Monoclinic WTa3STe7 from first principles

This crystal was modelled from WMo3STe7 (Pm; itself made from MoTe2 by substitution) by replacing Mo by Ta.

Method
We optimised the atoms and lattice with plane-wave r2SCAN+rVV10 in VASP, keeping the symmetry. We then ran LDA (GPAW) on the result. For comparison we relaxed it with rev-vdW-DF2 (VASP).

Computing times, on virtual CPUs of a shared Intel Xeon server
Method | k-points | One run
r2SCAN+rVV10 (VASP) | 5×9×2 | not given
rev-vdW-DF2 (VASP) | 5×9×2 | not given
LDA (GPAW) | 5×9×2 | 5.5 min on 2 CPUs
r2SCAN (VASP) | 5×9×2 | not given
One run is the wall time to compute the 12-atom cell from scratch, at fixed geometry with those k-points, plus any analysis of its bands, orbitals and charges, which differs between methods.

The formation energy's elemental references include the S8 molecule. The density of states is a broadened average over interpolated bands, and can be 20% or more from the value at the Fermi level itself.

Structure
The crystal is monoclinic (Pm). Its primitive cell in POSCAR format:
WTa3STe7
1.0
0 -0.1405 6.468
3.4874 0 0
0 13.678 -0.0257
S Ta Te W
1 3 7 1
Direct
0.567 0 0.0863
0.7869 0.5 0.0079
0.6997 0 0.4923
0.329 0.5 0.502
0.3984 0.5 0.8944
0.9026 0 0.8595
0.0865 0.5 0.1577
0.4438 0 0.6523
0.5812 0.5 0.3406
0.9472 0.5 0.6058
0.0805 0 0.3893
0.1773 0 0.0119

Properties
Property | r2SCAN+rVV10 | rev-vdW-DF2 | LDA
Formation energy (eV/atom) | −0.370 | −0.320 | n/a
Volume per atom (Å³) | 25.71 | 25.40 | n/a
Density of states within 0.4 eV of E_F (states/eV per atom) | 0.50 | 0.52 | 0.55

It has no band gap in r2SCAN+rVV10, and the states at the Fermi level are mainly Ta d and Te p.